Crystal record: RbFeO3 (R-3m)

This crystal was built from KRuO3 (R-3) by replacing K by Rb, then replacing Ru by Fe.

Our DFT code relaxed the cell in r2SCAN, with our DFT code's soft PAW datasets, plane waves to 500 eV, Gaussian smearing of 0.1 eV. A copy was also relaxed with the hybrid HSE06 (our DFT code), PBEsol (our DFT code) and the machine-learned potential MACE-MPA-0.

Computing times, on virtual CPUs of a shared AMD EPYC server
Method | k-points | One run
r2SCAN (our DFT code) | 8×8×8 | 55 s on 1 CPU
PBEsol (our DFT code) | 8×8×8 | 38 s on 1 CPU
rMS-RPBEl (VASP) | 8×8×8 | not given
HSE06 (our DFT code) | 8×8×8 | 44 s on 8 CPUs
MACE-MPA-0 | n/a | under 1 s on 1 CPU
PBEsol+DMFT (w2dynamics) | 8×8×8 | not given
One run is the wall time to compute the 10-atom cell from scratch, at fixed geometry with those k-points, plus any analysis of its bands, orbitals and charges, which differs between methods. DMFT's k-points and times are for primitive cells, which can have fewer atoms, and one run covers its bands and all the iterations of its loop.

A machine-learned potential finds that this structure, once disturbed, distorts and gains at least 31 meV per atom. The properties listed below are for a state with no moment on Fe. HSE06 tends to make a metal's bands too wide and its moments too large, so a GGA is often nearer to measurement. The density of states is a broadened average over interpolated bands, and can be 20% or more from the value at the Fermi level itself.

Property | r2SCAN | HSE06 | PBEsol | MACE-MPA-0
Formation energy (eV/atom) | −1.257 | −0.788 | −1.311 | n/a
Volume per atom (Å³) | 13.73 | 13.93 | 13.57 | 16.82
Bulk modulus (GPa) | n/a | n/a | 64 | 46
Density of states within 0.4 eV of E_F (states/eV per atom) | 0.36 | 0.30 | 0.37 | n/a
Shear modulus (GPa) | n/a | n/a | 36 | 19
Debye temperature from elasticity (K) | n/a | n/a | 389 | 295

It has no band gap in r2SCAN, and the states at the Fermi level are mainly Fe d and O p. It has none in HSE06 either. LDA+U in the program GPAW has no result, as it didn't converge within the allowed steps. Dynamical mean-field theory (PBEsol+DMFT in w2dynamics; U = 7.2 eV and J = 0.82 eV on Fe d; a static U of 8 eV on O p) describes the paramagnet at 600 K. Such results depend on U and J, and some true Mott insulators stay metals. The paramagnet is a metal whose quasiparticles are damped, so its mass enhancement is rough. It has a mass enhancement of 2.0 and unscreened d moments of up to 0.9 μB.

At 0 K, r2SCAN finds no imaginary vibration at the zone centre, though MACE-MPA-0 finds it unstable, with imaginary vibration at the zone centre (down to 58i cm⁻¹).

The crystal is trigonal, R-3m (No. 166, hexagonal axes), with a = 5.049 Å, c = 18.650 Å. Its sites are O 18h (0.5003, 0.0007, 0.0594); Rb 6c (0, 0, 0.1240); Fe 6c (0, 0, 0.3335).